Relaxed structures: Hg2Sn2STe3

In Hg2Sn2STe3, every Sn atom was replaced by Mg, Mn, Zn or Cd. Each began in the structure of Hg2Sn2STe3, and the atoms and the lattice relaxed within its symmetry.

Hg2Sn2STe3 (Pmmm), unstable to distortion according to a learned potential, relaxed in GAM (VASP):
{"group": "Pmmm", "cell": {"a": 4.389, "b": 6.555, "c": 8.936}, "sites": [["Hg", "1a", 0, 0, 0], ["Hg", "1c", 0, 0, 0.5], ["S", "1g", 0, 0.5, 0.5], ["Sn", "2t", 0.5, 0.5, 0.2789], ["Te", "1e", 0, 0.5, 0], ["Te", "2s", 0.5, 0, 0.2638]]}

Hg2Mg2STe3 (Pmmm), unstable to distortion according to a learned potential, relaxed in PBEsol (GPAW):
{"group": "Pmmm", "cell": {"a": 4.043, "b": 5.947, "c": 8.285}, "sites": [["Hg", "1a", 0, 0, 0], ["Hg", "1c", 0, 0, 0.5], ["Mg", "2t", 0.5, 0.5, 0.2877], ["S", "1g", 0, 0.5, 0.5], ["Te", "1e", 0, 0.5, 0], ["Te", "2s", 0.5, 0, 0.2574]]}

Hg2Mg2STe3 (Pmmm), unstable to distortion according to a learned potential, relaxed in GAM (VASP):
{"group": "Pmmm", "cell": {"a": 4.14, "b": 6.254, "c": 8.748}, "sites": [["Hg", "1a", 0, 0, 0], ["Hg", "1c", 0, 0, 0.5], ["Mg", "2t", 0.5, 0.5, 0.3011], ["S", "1g", 0, 0.5, 0.5], ["Te", "1e", 0, 0.5, 0], ["Te", "2s", 0.5, 0, 0.2617]]}

Hg2Mn2STe3 (Pmmm), spin-polarized, unstable to distortion according to a learned potential, relaxed in PBEsol (GPAW):
{"group": "Pmmm", "cell": {"a": 4.012, "b": 5.852, "c": 8.154}, "sites": [["Hg", "1a", 0, 0, 0], ["Hg", "1c", 0, 0, 0.5], ["Mn", "2t", 0.5, 0.5, 0.2854], ["S", "1g", 0, 0.5, 0.5], ["Te", "1e", 0, 0.5, 0], ["Te", "2s", 0.5, 0, 0.2556]]}

Hg2Mn2STe3 (Pmmm), spin-polarized, unstable to distortion according to a learned potential, relaxed in GAM (VASP):
{"group": "Pmmm", "cell": {"a": 4.165, "b": 6.277, "c": 8.687}, "sites": [["Hg", "1a", 0, 0, 0], ["Hg", "1c", 0, 0, 0.5], ["Mn", "2t", 0.5, 0.5, 0.2952], ["S", "1g", 0, 0.5, 0.5], ["Te", "1e", 0, 0.5, 0], ["Te", "2s", 0.5, 0, 0.2617]]}

Hg2Zn2STe3 (Pmmm), unstable to distortion according to a learned potential, relaxed in PBEsol (GPAW):
{"group": "Pmmm", "cell": {"a": 4.023, "b": 5.699, "c": 8.238}, "sites": [["Hg", "1a", 0, 0, 0], ["Hg", "1c", 0, 0, 0.5], ["S", "1g", 0, 0.5, 0.5], ["Te", "1e", 0, 0.5, 0], ["Te", "2s", 0.5, 0, 0.2579], ["Zn", "2t", 0.5, 0.5, 0.2894]]}

Hg2Zn2STe3 (Pmmm), unstable to distortion according to a learned potential, relaxed in GAM (VASP):
{"group": "Pmmm", "cell": {"a": 4.141, "b": 5.978, "c": 9.177}, "sites": [["Hg", "1a", 0, 0, 0], ["Hg", "1c", 0, 0, 0.5], ["S", "1g", 0, 0.5, 0.5], ["Te", "1e", 0, 0.5, 0], ["Te", "2s", 0.5, 0, 0.2679], ["Zn", "2t", 0.5, 0.5, 0.3167]]}

Hg2Cd2STe3 (Pmmm), unstable to distortion according to a learned potential, relaxed in PBEsol (GPAW):
{"group": "Pmmm", "cell": {"a": 4.095, "b": 5.927, "c": 8.342}, "sites": [["Cd", "2t", 0.5, 0.5, 0.2807], ["Hg", "1a", 0, 0, 0], ["Hg", "1c", 0, 0, 0.5], ["S", "1g", 0, 0.5, 0.5], ["Te", "1e", 0, 0.5, 0], ["Te", "2s", 0.5, 0, 0.2577]]}

Hg2Cd2STe3 (Pmmm), unstable to distortion according to a learned potential, relaxed in GAM (VASP):
{"group": "Pmmm", "cell": {"a": 4.272, "b": 6.356, "c": 8.848}, "sites": [["Cd", "2t", 0.5, 0.5, 0.2875], ["Hg", "1a", 0, 0, 0], ["Hg", "1c", 0, 0, 0.5], ["S", "1g", 0, 0.5, 0.5], ["Te", "1e", 0, 0.5, 0], ["Te", "2s", 0.5, 0, 0.2637]]}

Hg2Zn2STe3 (Pmmm), held on the lattice of Hg2Sn2STe3, relaxed in r2SCAN (VASP):
{"group": "Pmmm", "cell": {"a": 4.241, "b": 6.24, "c": 8.536}, "sites": [["Hg", "1a", 0, 0, 0], ["Hg", "1c", 0, 0, 0.5], ["S", "1g", 0, 0.5, 0.5], ["Te", "1e", 0, 0.5, 0], ["Te", "2s", 0.5, 0, 0.2646], ["Zn", "2t", 0.5, 0.5, 0.3007]]}

Hg2Zn2STe3 (Pmmm), held on the lattice of Hg2Sn2STe3, relaxed in PBEsol (GPAW):
{"group": "Pmmm", "cell": {"a": 4.193, "b": 6.139, "c": 8.418}, "sites": [["Hg", "1a", 0, 0, 0], ["Hg", "1c", 0, 0, 0.5], ["S", "1g", 0, 0.5, 0.5], ["Te", "1e", 0, 0.5, 0], ["Te", "2s", 0.5, 0, 0.2626], ["Zn", "2t", 0.5, 0.5, 0.299]]}

Hg2Zn2STe3 (Pmmm), held on the lattice of Hg2Sn2STe3, relaxed in GAM (VASP):
{"group": "Pmmm", "cell": {"a": 4.389, "b": 6.553, "c": 8.941}, "sites": [["Hg", "1a", 0, 0, 0], ["Hg", "1c", 0, 0, 0.5], ["S", "1g", 0, 0.5, 0.5], ["Te", "1e", 0, 0.5, 0], ["Te", "2s", 0.5, 0, 0.2708], ["Zn", "2t", 0.5, 0.5, 0.3122]]}
